Relaxed structures: TiNiSi2

One point defect at a time was put into TiNiSi2: Ti vacancy; Ti-on-Ni antisite. The perfect cell has 32 atoms. Its lattice was held, and the atoms relaxed.

TiNiSi2 (Pmmn), relaxed in PBEsol (VASP):
{"group": "Pmmn", "origin": 2, "cell": {"a": 3.843, "b": 5.594, "c": 4.844}, "sites": [["Ni", "2a", 0.25, 0.25, 0.1888], ["Si", "4e", 0.25, 0.5266, 0.8296], ["Ti", "2b", 0.25, 0.75, 0.3596]]}

A neutral Ti vacancy in TiNiSi2 (Pmmn), 32-atom cell, relaxed in PBEsol (VASP):
{"group": "Imm2", "cell": {"a": 7.686, "b": 11.187, "c": 9.688}, "sites": [["Ni", "4c", 0.2472, 0.5, 0.7012], ["Ni", "4c", 0.248, 0.5, 0.1833], ["Ni", "4d", 0, 0.248, 0.0012], ["Ni", "4d", 0, 0.2531, 0.5206], ["Si", "4d", 0, 0.1109, 0.6837], ["Si", "4d", 0, 0.1111, 0.1826], ["Si", "4d", 0, 0.3872, 0.719], ["Si", "4d", 0, 0.388, 0.176], ["Si", "8e", 0.2454, 0.3667, 0.001], ["Si", "8e", 0.2455, 0.364, 0.5183], ["Ti", "2a", 0, 0, 0.4221], ["Ti", "2a", 0, 0, 0.9158], ["Ti", "2b", 0, 0.5, 0.4112], ["Ti", "8e", 0.2429, 0.2539, 0.2768]]}

A neutral Ti-on-Ni antisite in TiNiSi2 (Pmmn), 32-atom cell, relaxed in PBEsol (VASP):
{"group": "Imm2", "cell": {"a": 7.686, "b": 11.187, "c": 9.688}, "sites": [["Ni", "2a", 0, 0, 0.4281], ["Ni", "2a", 0, 0, 0.9463], ["Ni", "2b", 0, 0.5, 0.4503], ["Ni", "8e", 0.2404, 0.2591, 0.2498], ["Si", "4d", 0, 0.1431, 0.2613], ["Si", "4d", 0, 0.1459, 0.7755], ["Si", "4d", 0, 0.3605, 0.7738], ["Si", "4d", 0, 0.3888, 0.239], ["Si", "8e", 0.2409, 0.1192, 0.432], ["Si", "8e", 0.2461, 0.3891, 0.4352], ["Ti", "2b", 0, 0.5, 0.9932], ["Ti", "4c", 0.2031, 0, 0.6598], ["Ti", "4c", 0.2479, 0.5, 0.6785], ["Ti", "4d", 0, 0.2429, 0.029], ["Ti", "4d", 0, 0.2531, 0.5341]]}
